Relaxed structures: TiGeO4

A uniaxial stress strained TiGeO4 along [100]. Positive strain is tensile. Indices refer to the conventional cell of the ordered crystal (Pmmm). The atoms and the rest of the lattice relaxed, so that the only stress is the imposed one.

TiGeO4 (Pmmm), -2% uniaxial strain along [100], relaxed in PBE (VASP):
{"group": "Pmmm", "cell": {"a": 2.87, "b": 6.529, "c": 6.529}, "sites": [["Ge", "1d", 0.5, 0, 0.5], ["Ge", "1g", 0, 0.5, 0.5], ["O", "2o", 0.5, 0.1952, 0], ["O", "2p", 0.5, 0.308, 0.5], ["O", "2q", 0, 0, 0.3105], ["O", "2r", 0, 0.5, 0.1991], ["Ti", "1a", 0, 0, 0], ["Ti", "1f", 0.5, 0.5, 0]]}

TiGeO4 (Pmmm), -1% uniaxial strain along [100], relaxed in PBE (VASP):
{"group": "Pmmm", "cell": {"a": 2.899, "b": 6.505, "c": 6.507}, "sites": [["Ge", "1d", 0.5, 0, 0.5], ["Ge", "1g", 0, 0.5, 0.5], ["O", "2o", 0.5, 0.1949, 0], ["O", "2p", 0.5, 0.3077, 0.5], ["O", "2q", 0, 0, 0.3104], ["O", "2r", 0, 0.5, 0.199], ["Ti", "1a", 0, 0, 0], ["Ti", "1f", 0.5, 0.5, 0]]}

TiGeO4 (Pmmm), +1% uniaxial strain along [100], relaxed in PBE (VASP):
{"group": "Pmmm", "cell": {"a": 2.958, "b": 6.458, "c": 6.464}, "sites": [["Ge", "1d", 0.5, 0, 0.5], ["Ge", "1g", 0, 0.5, 0.5], ["O", "2o", 0.5, 0.1945, 0], ["O", "2p", 0.5, 0.3071, 0.5], ["O", "2q", 0, 0, 0.3101], ["O", "2r", 0, 0.5, 0.1988], ["Ti", "1a", 0, 0, 0], ["Ti", "1f", 0.5, 0.5, 0]]}

TiGeO4 (Pmmm), +2% uniaxial strain along [100], relaxed in PBE (VASP):
{"group": "Pmmm", "cell": {"a": 2.987, "b": 6.435, "c": 6.442}, "sites": [["Ge", "1d", 0.5, 0, 0.5], ["Ge", "1g", 0, 0.5, 0.5], ["O", "2o", 0.5, 0.1943, 0], ["O", "2p", 0.5, 0.3068, 0.5], ["O", "2q", 0, 0, 0.3099], ["O", "2r", 0, 0.5, 0.1988], ["Ti", "1a", 0, 0, 0], ["Ti", "1f", 0.5, 0.5, 0]]}

TiGeO4 (Pmmm), +2% uniaxial strain along [100], other dimensions held, relaxed in PBE (VASP):
{"group": "Pmmm", "cell": {"a": 2.987, "b": 6.481, "c": 6.485}, "sites": [["Ge", "1d", 0.5, 0, 0.5], ["Ge", "1g", 0, 0.5, 0.5], ["O", "2o", 0.5, 0.1939, 0], ["O", "2p", 0.5, 0.3075, 0.5], ["O", "2q", 0, 0, 0.3104], ["O", "2r", 0, 0.5, 0.1981], ["Ti", "1a", 0, 0, 0], ["Ti", "1f", 0.5, 0.5, 0]]}
